Relaxed structures: PdNi9Al2

Biaxial strain was applied to PdNi9Al2 in the (001) plane. Positive strain is tensile. The atoms and the rest of the lattice relaxed, so that the only stress is the imposed one.

PdNi9Al2 (P4/mmm), spin-polarized, relaxed in PBE (VASP):
{"group": "P4/mmm", "cell": {"a": 3.6, "c": 10.719}, "sites": [["Al", "2g", 0, 0, 0.3366], ["Ni", "1c", 0.5, 0.5, 0], ["Ni", "2e", 0, 0.5, 0.5], ["Ni", "2h", 0.5, 0.5, 0.3357], ["Ni", "4i", 0, 0.5, 0.1727], ["Pd", "1a", 0, 0, 0]]}

PdNi9Al2 (P4/mmm), -1% biaxial strain in the (001) plane, spin-polarized, relaxed in PBE (VASP):
{"group": "P4/mmm", "cell": {"a": 3.564, "c": 10.853}, "sites": [["Al", "2g", 0, 0, 0.3365], ["Ni", "1c", 0.5, 0.5, 0], ["Ni", "2e", 0, 0.5, 0.5], ["Ni", "2h", 0.5, 0.5, 0.3357], ["Ni", "4i", 0, 0.5, 0.1725], ["Pd", "1a", 0, 0, 0]]}

PdNi9Al2 (P4/mmm), -2% biaxial strain in the (001) plane, spin-polarized, relaxed in PBE (VASP):
{"group": "P4/mmm", "cell": {"a": 3.528, "c": 10.984}, "sites": [["Al", "2g", 0, 0, 0.3364], ["Ni", "1c", 0.5, 0.5, 0], ["Ni", "2e", 0, 0.5, 0.5], ["Ni", "2h", 0.5, 0.5, 0.3356], ["Ni", "4i", 0, 0.5, 0.1723], ["Pd", "1a", 0, 0, 0]]}

PdNi9Al2 (P4/mmm), -3% biaxial strain in the (001) plane, spin-polarized, relaxed in PBE (VASP):
{"group": "P4/mmm", "cell": {"a": 3.492, "c": 11.111}, "sites": [["Al", "2g", 0, 0, 0.3363], ["Ni", "1c", 0.5, 0.5, 0], ["Ni", "2e", 0, 0.5, 0.5], ["Ni", "2h", 0.5, 0.5, 0.3356], ["Ni", "4i", 0, 0.5, 0.1722], ["Pd", "1a", 0, 0, 0]]}

PdNi9Al2 (P4/mmm), -3% biaxial strain in the (001) plane, other dimensions held, spin-polarized, relaxed in PBE (VASP):
{"group": "P4/mmm", "cell": {"a": 3.492, "c": 10.719}, "sites": [["Al", "2g", 0, 0, 0.3366], ["Ni", "1c", 0.5, 0.5, 0], ["Ni", "2e", 0, 0.5, 0.5], ["Ni", "2h", 0.5, 0.5, 0.3357], ["Ni", "4i", 0, 0.5, 0.1727], ["Pd", "1a", 0, 0, 0]]}
